Magnetic moments of LiFeSe2O8 (C2/m)

The starting structure is that of NaFeSe2O8 (C2/m), with Na replaced by Li.

VASP relaxed the atoms and the lattice in PBE+U, with PBE PAW potentials (Li_sv, O, Fe_pv, Se), a 520 eV cutoff, Gaussian smearing of 0.05 eV, U = 5.3 eV on Fe d and 5×5×3 k-points along the computed cell's own vectors. r2SCAN was run once at that geometry, with no U, from the same starting spins. The spins are collinear and spin–orbit coupling is left out, so no moment has an orbital part. An atom's moment is the part within a sphere round it, so the atoms' moments needn't add up to the cell's. In a test, such moments on V to Ni lay typically 0.2 to 0.4 μB from measured ordered moments. In a test, a search of spin orders like the one below ended with antiparallel spins for three in four known antiferromagnets, and with parallel ones for seven in eight ferromagnets.

Computing times, on virtual CPUs of a shared Intel Xeon server
Method | k-points | Work | Runs | Total CPU time
PBE+U (VASP) | 5×5×3 | 1 cell of 12 atoms, relaxed | 6 | 95 min
r2SCAN (VASP) | 5×5×3 | 1 cell of 12 atoms, fixed geometry | 1 | 10 min
A total includes any relaxation, mostly from another method's geometry, and further runs for band edges, spin states, other properties or references, whose cells and meshes can differ.

The PBE+U formation energy is against the pure elements, each relaxed by the same method but with no U on Fe. It includes the fitted corrections of Wang et al. (2021) that the Materials Project uses: −0.687 eV for each O and −2.256 eV for each Fe. In a test on known compounds, such values lay typically 0.05 eV per atom from measured enthalpies, and over 0.18 in one case of ten. It doesn't show whether the crystal is stable against other compounds.

The crystal is monoclinic, C2/m (No. 12), with a = 8.356 Å, b = 5.506 Å, c = 6.931 Å, β = 94.1°. These and the sites are of the conventional cell, and the computed one has 12 atoms.

Element | Site | Position | Spin moment in PBE+U (μB) | Spin moment in r2SCAN (μB)
Li | 2c | 0, 0, 1/2 | 0.00 | 0.00
O | 4i | 0.2328, 0, 0.5620 | 0.02 | 0.03
O | 4i | 0.7661, 0, 0.0357 | 0.07 | 0.10
O | 8j | 0.0371, 0.2533, 0.2184 | 0.08 | 0.10
Fe | 2a | 0, 0, 0 | 4.33 | 4.17
Se | 4i | 0.6593, 0, 0.2324 | 0.02 | 0.02

Property | Method and value
Net spin moment of the 12-atom cell | PBE+U gives 5.00 μB, r2SCAN gives 5.00 μB
Formation energy | PBE+U gives −1.428 eV/atom
Volume | PBE+U gives 13.25 Å³ per atom

In PBE+U the state given has parallel spins, and a gap at the computed k-points. Its spins started with sizes of 5 μB on Fe. The crystal was first relaxed from a start with parallel spins, and two other patterns of signs were then tried at that geometry. The first state is the one given. The nearest other had antiparallel spins that cancel, and lay within 1 meV per atom of Fe of it, above or below. So small a difference leaves the true order open. The relaxation kept the symmetry of the atoms and their starting spins. Any distortions of under 0.02 Å were then averaged out.